Relaxed structures: VSSe

Biaxial strain was applied to a sheet of VSSe in its plane. Positive strain is tensile. Only the atoms relaxed in the strained cells.

A sheet of VSSe, -0.5% biaxial strain in its plane, spin-polarized, relaxed in PBE (Quantum ESPRESSO):
6
Lattice="5.635 0 0 0 3.2395 0 0 0 16.1094" pbc="T T F"
Se 3.274 0.81 6.455
S 0.488 2.43 6.599
V 4.303 2.43 8.049
V 1.332 0.81 8.061
S 5.147 0.81 9.51
Se 2.361 2.43 9.655

A sheet of VSSe, +0.5% biaxial strain in its plane, spin-polarized, relaxed in PBE (Quantum ESPRESSO):
6
Lattice="5.6917 0 0 0 3.2721 0 0 0 16.1094" pbc="T T F"
Se 3.306 0.818 6.471
S 0.495 2.454 6.607
V 4.354 2.454 8.047
V 1.337 0.818 8.063
S 5.197 0.818 9.503
Se 2.385 2.454 9.638

A sheet of VSSe, +1% biaxial strain in its plane, spin-polarized, relaxed in PBE (Quantum ESPRESSO):
6
Lattice="5.72 0 0 0 3.2883 0 0 0 16.1094" pbc="T T F"
Se 3.322 0.822 6.48
S 0.498 2.466 6.61
V 4.381 2.466 8.045
V 1.339 0.822 8.064
S 5.222 0.822 9.499
Se 2.398 2.466 9.63
